Relaxed structures: TaNb3Ru4

The outermost plane of Nb on both faces of a (010) film of TaNb3Ru4 was replaced by Ti, V or W. The film has 16 atoms in its cell. They relaxed, at the in-plane lattice that an earlier step gave it.

A (010) film of TaNb3Ru4, about 12 Å thick (on the ordered crystal's own axes), relaxed in PBEsol:
16
Lattice="3.0537 0 0 0 6.8082 0 0 0 24.3556" pbc="T T F"
Nb 0 3.404 6.678
Ru 1.527 1.612 7.734
Ru 1.527 5.196 7.734
Ta 0 0 9.116
Nb 0 3.404 9.236
Ru 1.527 1.49 10.706
Ru 1.527 5.318 10.706
Nb 0 3.404 11.94
Nb 0 0 12.416
Ru 1.527 1.914 13.649
Ru 1.527 4.894 13.649
Nb 0 0 15.12
Ta 0 3.404 15.239
Ru 1.527 1.792 16.621
Ru 1.527 5.016 16.621
Nb 0 0 17.677

A (010) film of TaNb3Ru4, about 12 Å thick (on the ordered crystal's own axes), with Ti for the outermost Nb, relaxed in PBEsol:
16
Lattice="3.0537 0 0 0 6.8082 0 0 0 24.0003" pbc="T T F"
Ti 0 3.404 6.286
Ru 1.527 1.874 7.546
Ru 1.527 4.934 7.546
Ta 0 0 8.759
Nb 0 3.404 9.153
Ru 1.527 1.494 10.475
Ru 1.527 5.314 10.475
Nb 0 3.404 11.927
Nb 0 0 12.073
Ru 1.527 1.91 13.526
Ru 1.527 4.898 13.526
Nb 0 0 14.847
Ta 0 3.404 15.242
Ru 1.527 1.53 16.455
Ru 1.527 5.279 16.455
Ti 0 0 17.715

A (010) film of TaNb3Ru4, about 12 Å thick (on the ordered crystal's own axes), with V for the outermost Nb, relaxed in PBEsol:
16
Lattice="3.0537 0 0 0 6.8082 0 0 0 24.0003" pbc="T T F"
V 0 3.404 6.67
Ru 1.527 1.7 7.559
Ru 1.527 5.108 7.559
Ta 0 0 8.892
Nb 0 3.404 9.097
Ru 1.527 1.479 10.517
Ru 1.527 5.329 10.517
Nb 0 3.404 11.788
Nb 0 0 12.212
Ru 1.527 1.925 13.483
Ru 1.527 4.883 13.483
Nb 0 0 14.903
Ta 0 3.404 15.108
Ru 1.527 1.704 16.441
Ru 1.527 5.104 16.441
V 0 0 17.33

A (010) film of TaNb3Ru4, about 12 Å thick (on the ordered crystal's own axes), with W for the outermost Nb, relaxed in PBEsol:
16
Lattice="3.0537 0 0 0 6.8082 0 0 0 24.0003" pbc="T T F"
W 0 3.404 6.553
Ru 1.527 1.618 7.52
Ru 1.527 5.19 7.52
Ta 0 0 8.948
Nb 0 3.404 9.032
Ru 1.527 1.492 10.53
Ru 1.527 5.316 10.53
Nb 0 3.404 11.774
Nb 0 0 12.226
Ru 1.527 1.912 13.47
Ru 1.527 4.897 13.47
Nb 0 0 14.968
Ta 0 3.404 15.052
Ru 1.527 1.786 16.48
Ru 1.527 5.022 16.48
W 0 0 17.447
